Relaxed structures: Ga3AlAs3Sb

In Ga3AlAs3Sb, one Al atom in 4 was replaced by Ge or Cd. All runs used one cell of 32 atoms, in which the atoms and the lattice relaxed.

Ga3AlAs3Sb (Pm), relaxed in r2SCAN (VASP):
{"group": "Pm", "cell": {"a": 7.094, "b": 4.096, "c": 7.098, "beta": 109.35}, "sites": [["Al", "1a", 0.0054, 0, 0.0166], ["As", "1a", 0.3743, 0, 0.1248], ["As", "1b", 0.3748, 0.5, 0.6237], ["As", "1b", 0.8747, 0.5, 0.1243], ["Ga", "1a", 0.4876, 0, 0.4942], ["Ga", "1b", 0.0089, 0.5, 0.4902], ["Ga", "1b", 0.4986, 0.5, 0.9998], ["Sb", "1a", 0.8757, 0, 0.6263]]}

Ge substituting for Al in Ga3AlAs3Sb (Pm), 1 in 4, relaxed in r2SCAN (VASP):
32
Lattice="4.7717 0 6.6968 -7.1409 8.2313 -0.0115 -7.1409 -8.2313 -0.0115" pbc="T T T"
Ga -10.706 -2.078 -0.014
Ga -10.706 2.078 -0.014
Al -7.124 -4.098 0.101
Al -7.139 0 0.113
Ge 0.013 0 0.099
Al -7.124 4.098 0.101
As -8.348 -6.152 0.807
As -4.763 -4.115 0.824
As -8.327 -2.054 0.828
As -11.866 0 0.821
As -4.772 0 0.826
As -8.327 2.054 0.828
As -4.763 4.115 0.824
As -8.348 6.152 0.807
Ga -4.834 -4.112 3.295
Ga -8.22 -2.081 3.282
Ga -1.093 -2.046 3.278
Ga -4.834 0 3.298
Ga 2.268 0 3.334
Ga -1.093 2.046 3.278
Ga -8.22 2.081 3.282
Ga -4.834 4.112 3.295
Sb -9.52 0 4.135
As -5.949 -6.164 4.16
Sb -2.377 -4.104 4.176
As -5.935 -2.057 4.167
Sb -2.379 0 4.186
As -5.935 2.057 4.167
Sb -2.377 4.104 4.176
As -5.949 6.164 4.16
Ga 1.167 -2.05 6.688
Ga 1.167 2.05 6.688

Ge substituting for Al in Ga3AlAs3Sb (Pm), 1 in 4, relaxed in PBEsol (GPAW):
32
Lattice="4.779 0 6.7057 -7.1436 8.2396 -0.0175 -7.1436 -8.2396 -0.0175" pbc="T T T"
Ga -10.714 -2.08 -0.024
Ga -10.714 2.08 -0.024
Al -7.123 -4.099 0.093
Al -7.141 0 0.109
Ge 0.014 0 0.087
Al -7.123 4.099 0.093
As -8.344 -6.165 0.792
As -4.759 -4.114 0.819
As -8.336 -2.056 0.819
As -11.879 0 0.806
As -4.772 0 0.823
As -8.336 2.056 0.819
As -4.759 4.114 0.819
As -8.344 6.165 0.792
Ga -4.828 -4.114 3.297
Ga -8.227 -2.087 3.283
Ga -1.097 -2.044 3.28
Ga -4.828 0 3.303
Ga 2.272 0 3.338
Ga -1.097 2.044 3.28
Ga -8.227 2.087 3.283
Ga -4.828 4.114 3.297
Sb -9.523 0 4.128
As -5.947 -6.168 4.16
Sb -2.376 -4.103 4.181
As -5.933 -2.058 4.169
Sb -2.379 0 4.195
As -5.933 2.058 4.169
Sb -2.376 4.103 4.181
As -5.947 6.168 4.16
Ga 1.179 -2.047 6.691
Ga 1.179 2.047 6.691

Cd substituting for Al in Ga3AlAs3Sb (Pm), 1 in 4, relaxed in r2SCAN (VASP):
32
Lattice="4.7235 0 6.6649 -7.1384 8.2318 0.0376 -7.1384 -8.2318 0.0376" pbc="T T T"
Ga -3.614 -2.097 0.036
Ga -3.614 2.097 0.036
Ga -10.666 -2.06 0.062
Al -7.119 0 0.144
Ga -10.666 2.06 0.062
Al -7.155 -4.134 0.168
Cd -0.023 0 0.178
Al -7.155 4.134 0.168
As -8.283 -2.059 0.846
As -8.283 2.059 0.846
As -4.787 -4.155 0.855
As -1.287 -2.161 0.864
As -11.756 0 0.902
As -4.757 0 0.854
As -1.287 2.161 0.864
As -4.787 4.155 0.855
Ga -4.851 -4.129 3.327
Ga -8.237 -2.067 3.292
Ga -1.155 -2.092 3.283
Ga -4.85 0 3.328
Ga 2.254 0 3.313
Ga -8.237 2.067 3.292
Ga -1.155 2.092 3.283
Ga -4.851 4.129 3.327
Sb -2.405 -4.15 4.222
As -5.952 -2.063 4.2
As 1.146 -2.064 4.167
Sb -9.507 0 4.153
Sb -2.389 0 4.188
As -5.952 2.063 4.2
As 1.146 2.064 4.167
Sb -2.405 4.15 4.222

Cd substituting for Al in Ga3AlAs3Sb (Pm), 1 in 4, relaxed in PBEsol (GPAW):
32
Lattice="4.7259 0 6.6678 -7.1382 8.2348 0.0349 -7.1382 -8.2348 0.0349" pbc="T T T"
Ga -3.614 -2.095 0.031
Ga -3.614 2.095 0.031
Ga -10.669 -2.062 0.059
Al -7.118 0 0.139
Ga -10.669 2.062 0.059
Al -7.153 -4.139 0.162
Cd -0.017 0 0.172
Al -7.153 4.139 0.162
As -8.284 -2.061 0.838
As -8.284 2.061 0.838
As -4.783 -4.155 0.853
As -1.276 -2.141 0.851
As -11.774 0 0.892
As -4.754 0 0.852
As -1.276 2.141 0.851
As -4.783 4.155 0.853
Ga -4.846 -4.132 3.33
Ga -8.243 -2.065 3.292
Ga -1.16 -2.09 3.284
Ga -4.846 0 3.332
Ga 2.263 0 3.315
Ga -8.243 2.065 3.292
Ga -1.16 2.09 3.284
Ga -4.846 4.132 3.33
Sb -2.403 -4.151 4.224
As -5.95 -2.065 4.203
As 1.148 -2.063 4.17
Sb -9.507 0 4.165
Sb -2.389 0 4.192
As -5.95 2.065 4.203
As 1.148 2.063 4.17
Sb -2.403 4.151 4.224
